Relaxed structures from a DFT study of P on W's site in WS2 (P63/mmc)

They can include metastable forms and reference structures, such as a clean host or a free molecule. Learned potentials proposed many of the starting structures, and made any amorphous part.

A periodic cell (PS36W17, charge +1), relaxed in r2SCAN+rVV10:
54
Lattice="9.5115 0 0 4.7557 8.2372 0 0 0 12.4942" pbc="T T T"
S 4.763 0.916 1.547
S 7.982 6.442 1.513
S 11.074 6.384 1.537
S 1.612 0.867 1.579
S 7.906 0.873 1.634
S 6.378 3.638 1.599
S 3.206 3.678 1.551
S 9.459 3.713 1.589
S 4.768 6.433 1.57
W 3.203 1.852 3.117
P 10.027 2.134 3.096
W 4.783 4.588 3.124
W 11.129 4.588 3.12
W 7.915 4.675 3.126
W 6.417 7.264 3.112
W 9.513 7.325 3.124
W 12.617 7.288 3.093
W 6.283 1.786 3.171
S 1.585 0.851 4.633
S 9.475 3.7 4.644
S 4.714 0.908 4.716
S 7.857 0.896 4.655
S 3.197 3.681 4.689
S 6.375 3.663 4.68
S 4.759 6.444 4.652
S 7.977 6.443 4.728
S 11.092 6.404 4.701
S 3.174 1.831 7.816
S 6.344 1.827 7.811
S 9.511 1.83 7.814
S 4.759 4.576 7.816
S 7.931 4.576 7.814
S 11.097 4.574 7.814
S 6.342 7.323 7.816
S 9.513 7.324 7.818
S 12.685 7.326 7.813
W 1.592 0.923 9.37
W 4.766 0.924 9.372
W 7.933 0.921 9.37
W 3.179 3.667 9.371
W 6.35 3.665 9.369
W 9.52 3.666 9.372
W 4.763 6.416 9.373
W 7.934 6.413 9.371
W 11.108 6.414 9.37
S 3.17 1.832 10.928
S 6.347 1.831 10.929
S 9.51 1.83 10.927
S 4.758 4.579 10.925
S 7.927 4.576 10.925
S 11.099 4.578 10.925
S 6.343 7.326 10.927
S 9.515 7.322 10.924
S 12.681 7.326 10.93

A periodic cell (PS36W17, charge -1), relaxed in r2SCAN+rVV10:
54
Lattice="9.5115 0 0 4.7557 8.2372 0 0 0 12.4942" pbc="T T T"
S 4.76 0.913 1.535
S 7.966 6.434 1.545
S 11.095 6.414 1.543
S 1.607 0.86 1.594
S 7.933 0.918 1.647
S 3.176 3.667 1.559
S 6.356 3.658 1.586
S 9.473 3.713 1.595
S 4.759 6.417 1.585
W 3.209 1.818 3.121
W 6.302 1.8 3.128
P 10.005 2.121 3.108
W 4.759 4.574 3.123
W 7.915 4.64 3.121
W 11.102 4.61 3.122
W 6.387 7.279 3.12
W 9.519 7.329 3.123
W 12.644 7.303 3.129
S 1.601 0.86 4.637
S 7.916 0.905 4.629
S 9.469 3.702 4.64
S 4.753 0.911 4.713
S 3.174 3.665 4.685
S 6.357 3.661 4.662
S 4.763 6.416 4.663
S 7.965 6.433 4.698
S 11.092 6.409 4.706
S 3.173 1.831 7.811
S 6.346 1.829 7.807
S 9.513 1.831 7.81
S 4.759 4.578 7.812
S 7.929 4.577 7.811
S 11.098 4.576 7.811
S 6.343 7.324 7.812
S 9.515 7.325 7.811
S 12.684 7.326 7.807
W 1.593 0.922 9.37
W 4.766 0.924 9.37
W 7.933 0.921 9.37
W 3.178 3.667 9.37
W 6.35 3.664 9.37
W 9.52 3.666 9.37
W 4.761 6.415 9.37
W 7.935 6.413 9.37
W 11.107 6.414 9.37
S 3.172 1.832 10.93
S 6.346 1.829 10.934
S 9.512 1.831 10.93
S 4.759 4.578 10.928
S 7.929 4.577 10.928
S 11.099 4.577 10.929
S 6.343 7.325 10.93
S 9.516 7.324 10.929
S 12.684 7.326 10.933

A periodic cell (PS36W17, charge -3), relaxed in r2SCAN+rVV10:
54
Lattice="9.5115 0 0 4.7557 8.2372 0 0 0 12.4942" pbc="T T T"
S 4.769 0.908 1.539
S 7.904 0.899 1.544
S 9.507 3.701 1.548
S 1.609 0.894 1.55
S 3.161 3.657 1.586
S 6.342 3.666 1.592
S 4.761 6.404 1.597
S 7.934 6.414 1.583
S 11.096 6.425 1.55
P 9.51 1.836 2.727
W 3.218 1.806 3.148
W 4.743 4.565 3.142
W 7.924 4.601 3.146
W 11.097 4.622 3.147
W 6.362 7.305 3.15
W 9.52 7.329 3.139
W 6.29 1.821 3.15
W 12.652 7.283 3.155
S 1.635 0.887 4.69
S 4.766 0.906 4.734
S 7.863 0.875 4.722
S 3.151 3.65 4.693
S 6.352 3.665 4.689
S 9.511 3.706 4.684
S 4.763 6.41 4.692
S 7.941 6.415 4.696
S 11.091 6.417 4.727
S 3.17 1.828 7.776
S 6.343 1.828 7.773
S 9.51 1.832 7.778
S 4.756 4.58 7.774
S 7.926 4.573 7.778
S 11.095 4.574 7.775
S 6.338 7.319 7.78
S 9.511 7.322 7.779
S 12.682 7.327 7.774
W 1.589 0.918 9.34
W 4.761 0.92 9.343
W 7.929 0.918 9.342
W 3.176 3.663 9.344
W 6.341 3.659 9.342
W 9.515 3.665 9.343
W 4.755 6.41 9.348
W 7.93 6.406 9.343
W 11.104 6.409 9.341
S 3.17 1.827 10.907
S 6.343 1.826 10.91
S 9.513 1.829 10.906
S 4.758 4.575 10.911
S 7.922 4.572 10.906
S 11.099 4.575 10.906
S 6.341 7.322 10.905
S 9.514 7.319 10.906
S 12.68 7.323 10.909

A periodic cell (PS36W17, charge -2, atomic moments summing to 0.7 μB), relaxed in r2SCAN+rVV10:
54
Lattice="9.5115 0 0 4.7557 8.2372 0 0 0 12.4942" pbc="T T T"
S 4.769 0.915 1.534
S 11.102 6.423 1.543
S 1.631 0.866 1.567
S 7.914 0.909 1.6
S 3.175 3.666 1.563
S 6.359 3.662 1.584
S 9.492 3.73 1.569
S 4.765 6.419 1.585
S 7.961 6.432 1.551
W 3.216 1.814 3.122
W 6.31 1.81 3.123
P 9.994 2.118 3.119
W 4.759 4.574 3.123
W 7.922 4.636 3.122
W 11.101 4.619 3.123
W 6.388 7.287 3.124
W 9.526 7.333 3.123
W 12.655 7.306 3.126
S 1.632 0.867 4.675
S 4.769 0.913 4.711
S 7.911 0.902 4.654
S 3.175 3.665 4.683
S 6.36 3.663 4.662
S 9.49 3.727 4.676
S 4.765 6.418 4.663
S 7.962 6.43 4.695
S 11.101 6.42 4.704
S 3.179 1.835 7.809
S 6.352 1.832 7.804
S 9.519 1.836 7.807
S 4.766 4.582 7.809
S 7.935 4.58 7.81
S 11.105 4.582 7.809
S 6.348 7.327 7.811
S 9.521 7.329 7.809
S 12.69 7.332 7.803
W 1.599 0.926 9.369
W 4.772 0.927 9.371
W 7.939 0.925 9.37
W 3.185 3.671 9.37
W 6.355 3.666 9.369
W 9.526 3.67 9.371
W 4.766 6.419 9.371
W 7.94 6.417 9.37
W 11.113 6.419 9.369
S 3.179 1.835 10.931
S 6.353 1.831 10.937
S 9.519 1.835 10.932
S 4.766 4.581 10.931
S 7.934 4.58 10.928
S 11.106 4.582 10.93
S 6.348 7.328 10.93
S 9.522 7.327 10.931
S 12.69 7.331 10.935

A periodic cell (PS36W17, atomic moments summing to 0.9 μB), relaxed in r2SCAN+rVV10:
54
Lattice="9.5115 0 0 4.7557 8.2372 0 0 0 12.4942" pbc="T T T"
S 4.763 0.916 1.54
S 7.981 6.443 1.526
S 11.098 6.413 1.544
S 1.619 0.863 1.579
S 3.197 3.678 1.551
S 6.372 3.654 1.588
S 9.478 3.723 1.581
S 4.764 6.436 1.587
S 7.93 0.915 1.656
W 3.212 1.843 3.116
W 6.298 1.795 3.14
P 10.015 2.126 3.087
W 4.776 4.585 3.123
W 11.125 4.6 3.117
W 7.923 4.662 3.118
W 6.411 7.277 3.116
W 9.523 7.33 3.124
W 12.632 7.301 3.137
S 1.596 0.868 4.628
S 9.473 3.695 4.63
S 4.744 0.912 4.712
S 7.883 0.887 4.667
S 3.191 3.674 4.686
S 6.374 3.664 4.665
S 4.773 6.432 4.664
S 7.976 6.44 4.713
S 11.088 6.398 4.707
S 3.178 1.835 7.813
S 6.35 1.833 7.809
S 9.519 1.834 7.812
S 4.765 4.581 7.814
S 7.936 4.58 7.813
S 11.104 4.579 7.812
S 6.349 7.328 7.814
S 9.521 7.328 7.814
S 12.69 7.329 7.809
W 1.598 0.926 9.371
W 4.771 0.927 9.371
W 7.939 0.925 9.37
W 3.184 3.671 9.37
W 6.356 3.669 9.371
W 9.526 3.67 9.37
W 4.768 6.419 9.371
W 7.941 6.417 9.371
W 11.113 6.417 9.37
S 3.177 1.836 10.929
S 6.351 1.833 10.931
S 9.517 1.835 10.929
S 4.765 4.582 10.928
S 7.935 4.58 10.927
S 11.104 4.581 10.928
S 6.349 7.329 10.929
S 9.521 7.327 10.927
S 12.689 7.33 10.931

A periodic cell (PS36W17, charge +1), relaxed in r2SCAN+rVV10:
54
Lattice="9.5115 0 0 4.7557 8.2372 0 0 0 12.4942" pbc="T T T"
S 7.755 0.821 1.417
S 4.681 0.929 1.523
S 11.005 6.341 1.525
S 7.936 6.438 1.543
S 3.147 3.684 1.58
S 6.338 3.7 1.573
S 4.772 6.446 1.555
S 1.502 0.915 1.711
S 9.397 3.599 1.734
W 12.583 7.312 2.994
W 6.25 1.833 3.068
W 4.746 4.614 3.125
W 9.486 7.345 3.122
W 3.192 1.874 3.169
W 11.113 4.604 3.175
W 7.871 4.678 3.176
W 6.404 7.281 3.158
P 10.038 2.153 3.366
S 8.02 1.035 4.367
S 4.709 6.482 4.633
S 4.768 0.936 4.707
S 3.19 3.715 4.733
S 6.323 3.659 4.673
S 11.106 6.477 4.683
S 1.643 0.864 4.768
S 9.462 3.769 4.772
S 7.964 6.465 4.761
S 3.166 1.824 7.821
S 6.337 1.82 7.816
S 9.501 1.82 7.819
S 4.749 4.57 7.818
S 7.92 4.57 7.819
S 11.091 4.569 7.819
S 6.333 7.313 7.821
S 9.506 7.315 7.822
S 12.676 7.319 7.817
W 1.582 0.913 9.374
W 4.755 0.914 9.378
W 7.923 0.912 9.38
W 3.168 3.659 9.376
W 6.34 3.658 9.373
W 9.51 3.656 9.375
W 4.752 6.405 9.377
W 7.924 6.405 9.378
W 11.098 6.403 9.377
S 3.158 1.823 10.935
S 6.335 1.826 10.933
S 9.505 1.822 10.936
S 4.748 4.57 10.933
S 7.92 4.567 10.933
S 11.09 4.567 10.934
S 6.335 7.318 10.935
S 9.507 7.314 10.932
S 12.672 7.314 10.936

A periodic cell (PS36W17, atomic moments summing to 0.9 μB), relaxed in r2SCAN+rVV10:
54
Lattice="9.5115 0 0 4.7557 8.2372 0 0 0 12.4942" pbc="T T T"
S 1.687 0.844 1.479
S 4.833 0.906 1.535
S 3.242 3.676 1.514
S 9.516 3.755 1.487
S 8.022 6.432 1.486
S 11.154 6.439 1.543
S 6.391 3.623 1.583
S 4.766 6.425 1.581
S 8.094 0.981 1.853
P 10.071 2.132 2.899
W 3.244 1.835 3.069
W 4.804 4.573 3.111
W 7.941 4.649 3.077
W 11.16 4.593 3.072
W 6.432 7.259 3.067
W 9.546 7.316 3.112
W 6.32 1.793 3.19
W 12.667 7.277 3.194
S 1.545 0.876 4.519
S 9.484 3.605 4.524
S 4.73 0.896 4.709
S 3.203 3.653 4.653
S 6.402 3.674 4.67
S 4.824 6.411 4.667
S 7.988 6.422 4.681
S 11.087 6.35 4.708
S 7.817 0.822 4.801
S 3.165 1.824 7.776
S 6.336 1.825 7.774
S 9.508 1.825 7.775
S 4.753 4.571 7.778
S 7.924 4.57 7.777
S 11.091 4.568 7.775
S 6.337 7.318 7.779
S 9.507 7.317 7.777
S 12.679 7.316 7.774
W 1.586 0.916 9.337
W 4.758 0.917 9.334
W 7.927 0.914 9.33
W 3.173 3.66 9.333
W 6.343 3.659 9.336
W 9.514 3.659 9.336
W 4.756 6.407 9.336
W 7.929 6.407 9.336
W 11.101 6.407 9.332
S 3.167 1.826 10.893
S 6.34 1.823 10.894
S 9.503 1.824 10.892
S 4.752 4.571 10.893
S 7.921 4.569 10.891
S 11.096 4.571 10.888
S 6.336 7.317 10.893
S 9.511 7.318 10.89
S 12.676 7.32 10.894

A periodic cell (PS36W17, charge -1), relaxed in r2SCAN+rVV10:
54
Lattice="9.5115 0 0 4.7557 8.2372 0 0 0 12.4942" pbc="T T T"
S 1.577 0.916 1.472
S 4.731 0.983 1.511
S 3.114 3.739 1.505
S 9.412 3.825 1.476
S 7.901 6.501 1.489
S 11.05 6.516 1.523
S 6.275 3.701 1.554
S 4.658 6.486 1.552
S 8.012 1.074 1.862
P 9.962 2.194 2.91
W 6.306 7.34 3.05
W 3.141 1.886 3.057
W 4.688 4.64 3.084
W 7.837 4.7 3.053
W 11.033 4.679 3.06
W 9.444 7.394 3.092
W 6.224 1.88 3.161
W 12.579 7.359 3.167
S 1.442 0.952 4.502
S 9.374 3.673 4.507
S 3.09 3.723 4.63
S 6.284 3.754 4.639
S 4.717 6.466 4.641
S 7.873 6.49 4.64
S 4.645 0.97 4.693
S 10.992 6.444 4.688
S 7.722 0.907 4.79
S 3.161 1.831 7.764
S 6.333 1.831 7.758
S 9.504 1.831 7.761
S 4.748 4.576 7.765
S 7.919 4.576 7.764
S 11.087 4.574 7.763
S 6.333 7.322 7.766
S 9.503 7.324 7.763
S 12.674 7.324 7.757
W 1.582 0.921 9.324
W 4.755 0.923 9.322
W 7.922 0.92 9.317
W 3.168 3.667 9.323
W 6.339 3.663 9.325
W 9.509 3.665 9.324
W 4.751 6.414 9.323
W 7.925 6.412 9.325
W 11.096 6.413 9.319
S 3.163 1.831 10.882
S 6.337 1.827 10.885
S 9.5 1.829 10.88
S 4.748 4.577 10.882
S 7.918 4.575 10.882
S 11.089 4.578 10.88
S 6.332 7.323 10.883
S 9.507 7.324 10.881
S 12.672 7.326 10.881

A periodic cell (PS36W17, charge -1), relaxed in r2SCAN+rVV10:
54
Lattice="9.5115 0 0 4.7557 8.2372 0 0 0 12.4942" pbc="T T T"
S 4.729 0.919 1.545
S 7.872 0.878 1.545
S 9.525 3.75 1.545
S 11.063 6.446 1.523
S 3.144 3.642 1.592
S 6.31 3.69 1.552
S 4.771 6.425 1.59
S 7.904 6.444 1.581
S 1.484 0.97 1.786
P 9.001 2.144 3.007
W 6.28 1.838 3.107
W 4.72 4.577 3.129
W 7.905 4.608 3.108
W 11.097 4.652 3.112
W 9.504 7.339 3.132
W 12.63 7.274 3.109
W 3.196 1.797 3.175
W 6.351 7.317 3.182
S 7.965 0.902 4.575
S 9.548 3.64 4.581
S 1.651 0.87 4.748
S 4.786 0.913 4.729
S 3.139 3.667 4.682
S 6.33 3.678 4.678
S 4.739 6.41 4.687
S 7.949 6.388 4.698
S 11.076 6.436 4.709
S 3.167 1.82 7.809
S 6.34 1.82 7.81
S 9.509 1.821 7.81
S 4.75 4.566 7.811
S 7.924 4.564 7.811
S 11.091 4.566 7.81
S 6.337 7.311 7.809
S 9.508 7.314 7.812
S 12.678 7.314 7.811
W 1.587 0.908 9.369
W 4.755 0.911 9.372
W 7.928 0.911 9.373
W 3.17 3.653 9.373
W 6.341 3.656 9.371
W 9.512 3.654 9.373
W 4.757 6.402 9.372
W 7.925 6.401 9.371
W 11.097 6.402 9.372
S 3.163 1.818 10.936
S 6.337 1.822 10.932
S 9.511 1.819 10.933
S 4.75 4.566 10.932
S 7.921 4.567 10.931
S 11.093 4.567 10.932
S 6.338 7.315 10.935
S 9.507 7.314 10.931
S 12.679 7.314 10.933

A periodic cell (PS36W17, charge -2, atomic moments summing to 0.7 μB), relaxed in r2SCAN+rVV10:
54
Lattice="9.5115 0 0 4.7557 8.2372 0 0 0 12.4942" pbc="T T T"
S 4.764 0.908 1.517
S 11.092 6.421 1.526
S 1.573 0.907 1.605
S 7.938 0.918 1.608
S 3.159 3.656 1.562
S 6.344 3.668 1.567
S 9.502 3.659 1.604
S 4.763 6.401 1.571
S 7.945 6.419 1.555
W 3.219 1.813 3.116
W 6.279 1.826 3.118
P 9.545 1.868 3.074
W 4.742 4.564 3.116
W 7.913 4.61 3.115
W 11.104 4.62 3.116
W 6.365 7.288 3.116
W 9.519 7.328 3.115
W 12.65 7.27 3.12
S 1.579 0.905 4.62
S 7.925 0.909 4.634
S 9.502 3.657 4.62
S 4.763 0.906 4.713
S 3.158 3.655 4.669
S 6.345 3.67 4.663
S 4.765 6.4 4.663
S 7.946 6.418 4.675
S 11.09 6.418 4.705
S 3.168 1.827 7.789
S 6.342 1.826 7.786
S 9.51 1.83 7.789
S 4.754 4.575 7.789
S 7.926 4.573 7.79
S 11.094 4.573 7.789
S 6.337 7.319 7.79
S 9.511 7.321 7.79
S 12.681 7.323 7.787
W 1.589 0.918 9.35
W 6.345 3.661 9.35
W 11.103 6.41 9.35
W 4.761 0.92 9.352
W 7.931 0.918 9.351
W 3.174 3.663 9.351
W 9.515 3.663 9.352
W 4.758 6.41 9.353
W 7.93 6.41 9.351
S 3.167 1.827 10.914
S 6.343 1.826 10.915
S 9.51 1.827 10.912
S 4.755 4.573 10.913
S 7.923 4.572 10.911
S 11.095 4.574 10.912
S 6.339 7.321 10.912
S 9.512 7.32 10.911
S 12.68 7.322 10.915

A periodic cell (PS36W17, charge -3), relaxed in r2SCAN+rVV10:
54
Lattice="9.5115 0 0 4.7557 8.2372 0 0 0 12.4942" pbc="T T T"
S 4.774 0.99 1.536
S 11.105 6.505 1.546
S 1.635 0.945 1.555
S 7.9 0.972 1.569
S 3.174 3.74 1.567
S 6.359 3.731 1.587
S 9.5 3.801 1.557
S 4.764 6.493 1.591
S 7.954 6.506 1.554
W 3.217 1.883 3.124
W 6.316 1.885 3.125
P 9.972 2.177 3.12
W 4.757 4.645 3.127
W 7.926 4.706 3.122
W 11.097 4.698 3.126
W 6.383 7.365 3.13
W 9.526 7.409 3.124
W 12.657 7.381 3.133
S 1.642 0.946 4.697
S 4.778 0.987 4.712
S 7.867 0.96 4.707
S 3.173 3.739 4.685
S 6.363 3.734 4.662
S 9.495 3.808 4.698
S 4.761 6.492 4.668
S 7.958 6.501 4.696
S 11.1 6.5 4.706
S 3.173 1.819 7.808
S 6.344 1.815 7.8
S 9.51 1.826 7.804
S 4.759 4.571 7.804
S 7.924 4.563 7.813
S 11.097 4.572 7.813
S 6.332 7.314 7.814
S 9.509 7.314 7.806
S 12.679 7.324 7.799
W 1.587 0.916 9.369
W 4.767 0.906 9.372
W 7.932 0.913 9.371
W 6.34 3.644 9.369
W 3.182 3.657 9.371
W 9.518 3.652 9.374
W 4.747 6.404 9.374
W 7.931 6.406 9.37
W 11.102 6.415 9.371
S 3.171 1.819 10.935
S 6.346 1.813 10.945
S 9.511 1.821 10.938
S 4.761 4.567 10.938
S 7.92 4.563 10.927
S 11.097 4.571 10.931
S 6.332 7.316 10.929
S 9.509 7.313 10.937
S 12.68 7.322 10.941

A periodic cell (PS76W37, charge +1), relaxed in r2SCAN+rVV10:
114
Lattice="-11.0967 -8.2372 0 -12.6819 5.4914 0 -6.341 0 -12.4942" pbc="T T T"
S -14.251 -4.572 -10.956
S -15.791 3.627 -10.965
S -15.829 -7.375 -10.917
S -23.749 -4.577 -10.931
S -20.571 -4.611 -10.874
S -17.485 -4.503 -10.91
S -9.57 -1.874 -10.943
S -25.343 -1.836 -10.938
S -22.181 -1.837 -10.924
S -19.03 -1.759 -10.949
S -15.849 -1.808 -10.943
S -12.692 -1.841 -10.936
S -23.786 0.897 -10.93
S -20.617 0.932 -10.931
S -17.439 0.932 -10.944
S -14.262 0.907 -10.939
S -11.125 0.889 -10.935
S -7.978 0.857 -10.862
S -19.035 3.693 -10.915
W -14.233 -6.394 -9.378
P -16.929 -6.092 -9.413
W -25.344 -3.674 -9.374
W -22.171 -3.668 -9.359
W -12.685 -3.668 -9.371
W -15.814 -3.623 -9.381
W -19.021 -3.54 -9.358
W -23.772 -0.928 -9.366
W -20.611 -0.888 -9.364
W -17.435 -0.887 -9.373
W -14.27 -0.914 -9.372
W -11.122 -0.935 -9.363
W -8.02 -0.949 -9.389
W -22.215 1.817 -9.364
W -19.023 1.842 -9.375
W -15.842 1.823 -9.381
W -12.691 1.828 -9.371
W -17.339 4.527 -9.391
W -9.587 1.752 -9.314
S -15.869 -7.384 -7.877
S -17.467 -4.527 -7.859
S -19.031 3.698 -7.854
S -20.572 -4.591 -7.815
S -14.262 -4.576 -7.797
S -11.108 -4.593 -7.803
S -9.555 -1.862 -7.787
S -25.357 -1.841 -7.808
S -22.185 -1.83 -7.801
S -19.021 -1.756 -7.783
S -15.848 -1.813 -7.808
S -12.701 -1.845 -7.803
S -20.609 0.94 -7.804
S -17.437 0.938 -7.809
S -14.273 0.908 -7.811
S -11.172 0.88 -7.781
S -8.029 0.877 -7.817
S -15.802 3.629 -7.799
S -12.667 3.66 -7.805
S -17.437 -6.407 -4.684
S -14.267 -6.406 -4.683
S -11.098 -6.407 -4.682
S -22.191 -3.662 -4.683
S -19.019 -3.66 -4.686
S -15.852 -3.661 -4.683
S -12.681 -3.66 -4.68
S -9.511 -3.664 -4.684
S -20.606 -0.915 -4.683
S -17.436 -0.915 -4.683
S -14.266 -0.915 -4.682
S -11.098 -0.914 -4.682
S -7.925 -0.913 -4.689
S -4.755 -0.913 -4.686
S -19.022 1.83 -4.685
S -15.851 1.831 -4.684
S -12.682 1.832 -4.682
S -9.511 1.829 -4.688
S -14.267 4.578 -4.683
W -12.683 -7.321 -3.122
W -20.607 -4.577 -3.127
W -17.436 -4.576 -3.123
W -14.267 -4.577 -3.122
W -11.096 -4.578 -3.123
W -7.925 -4.577 -3.125
W -22.192 -1.83 -3.124
W -19.022 -1.831 -3.124
W -15.852 -1.831 -3.124
W -12.682 -1.83 -3.122
W -9.51 -1.83 -3.128
W -6.342 -1.829 -3.127
W -17.437 0.916 -3.125
W -14.267 0.917 -3.124
W -11.096 0.917 -3.124
W -7.927 0.914 -3.127
W -4.756 0.916 -3.123
W -15.852 3.662 -3.124
W -12.682 3.662 -3.123
S -14.266 -6.407 -1.562
S -11.097 -6.408 -1.563
S -22.19 -3.661 -1.564
S -19.022 -3.661 -1.566
S -15.851 -3.66 -1.562
S -12.68 -3.661 -1.562
S -9.509 -3.66 -1.566
S -6.34 -3.659 -1.567
S -20.608 -0.916 -1.564
S -17.436 -0.915 -1.564
S -14.268 -0.914 -1.564
S -11.093 -0.914 -1.566
S -7.926 -0.915 -1.567
S -4.756 -0.915 -1.567
S -15.852 1.832 -1.565
S -12.682 1.833 -1.564
S -9.51 1.831 -1.567
S -6.342 1.831 -1.565
S -14.268 4.578 -1.561

A periodic cell (PS76W37, charge -1), relaxed in r2SCAN+rVV10:
114
Lattice="-11.0967 -8.2372 0 -12.6819 5.4914 0 -6.341 0 -12.4942" pbc="T T T"
S -15.822 -7.383 -10.896
S -23.761 -4.586 -10.929
S -20.598 -4.596 -10.913
S -14.265 -4.578 -10.943
S -17.476 -4.524 -10.893
S -25.34 -1.844 -10.942
S -22.185 -1.83 -10.93
S -19.033 -1.771 -10.942
S -15.854 -1.809 -10.94
S -12.697 -1.843 -10.934
S -9.551 -1.85 -10.935
S -23.79 0.904 -10.933
S -20.62 0.938 -10.932
S -17.439 0.932 -10.931
S -14.267 0.902 -10.937
S -11.131 0.893 -10.935
S -7.947 0.902 -10.852
S -15.804 3.629 -10.947
S -19.036 3.681 -10.913
W -14.216 -6.414 -9.373
P -16.932 -6.119 -9.386
W -25.342 -3.671 -9.371
W -22.178 -3.667 -9.37
W -12.688 -3.669 -9.371
W -19.05 -3.579 -9.372
W -15.834 -3.617 -9.373
W -23.775 -0.925 -9.371
W -20.613 -0.883 -9.371
W -17.437 -0.892 -9.371
W -14.273 -0.917 -9.37
W -11.124 -0.931 -9.368
W -7.982 -0.935 -9.364
W -22.22 1.825 -9.37
W -15.835 1.82 -9.371
W -12.695 1.813 -9.37
W -9.553 1.791 -9.364
W -19.029 1.85 -9.37
W -17.376 4.509 -9.373
S -15.83 -7.38 -7.86
S -17.477 -4.535 -7.863
S -7.964 0.892 -7.858
S -20.597 -4.592 -7.825
S -14.267 -4.58 -7.802
S -11.109 -4.589 -7.808
S -9.553 -1.853 -7.8
S -25.342 -1.844 -7.801
S -22.185 -1.829 -7.811
S -19.032 -1.772 -7.801
S -15.856 -1.812 -7.803
S -12.699 -1.844 -7.805
S -20.619 0.938 -7.809
S -17.438 0.932 -7.811
S -14.268 0.902 -7.803
S -11.135 0.893 -7.8
S -15.805 3.631 -7.797
S -19.031 3.68 -7.826
S -12.665 3.652 -7.812
S -17.437 -6.407 -4.687
S -14.267 -6.407 -4.684
S -11.097 -6.406 -4.683
S -22.193 -3.661 -4.684
S -19.021 -3.661 -4.688
S -15.852 -3.662 -4.685
S -12.681 -3.661 -4.682
S -9.512 -3.661 -4.684
S -20.608 -0.914 -4.684
S -17.437 -0.915 -4.685
S -14.266 -0.915 -4.683
S -11.097 -0.915 -4.685
S -7.927 -0.914 -4.69
S -4.754 -0.913 -4.687
S -19.023 1.832 -4.686
S -15.851 1.832 -4.684
S -12.682 1.832 -4.683
S -9.511 1.83 -4.69
S -14.267 4.577 -4.682
W -12.682 -7.322 -3.12
W -20.607 -4.576 -3.126
W -17.437 -4.576 -3.124
W -14.267 -4.577 -3.122
W -11.096 -4.576 -3.122
W -7.926 -4.576 -3.123
W -22.193 -1.83 -3.123
W -19.023 -1.83 -3.125
W -15.852 -1.831 -3.124
W -12.682 -1.83 -3.122
W -9.51 -1.829 -3.125
W -6.341 -1.829 -3.126
W -17.437 0.916 -3.125
W -14.267 0.916 -3.122
W -11.096 0.917 -3.124
W -7.926 0.915 -3.128
W -4.755 0.916 -3.123
W -15.851 3.662 -3.122
W -12.682 3.663 -3.121
S -14.266 -6.407 -1.558
S -11.096 -6.407 -1.56
S -22.191 -3.66 -1.56
S -19.023 -3.661 -1.564
S -15.852 -3.662 -1.562
S -12.681 -3.661 -1.559
S -9.511 -3.66 -1.562
S -6.34 -3.659 -1.564
S -20.608 -0.915 -1.562
S -17.437 -0.915 -1.563
S -14.267 -0.915 -1.562
S -11.095 -0.914 -1.563
S -7.925 -0.914 -1.565
S -4.756 -0.915 -1.563
S -15.852 1.831 -1.562
S -12.681 1.832 -1.561
S -9.51 1.831 -1.565
S -6.342 1.831 -1.563
S -14.267 4.578 -1.557
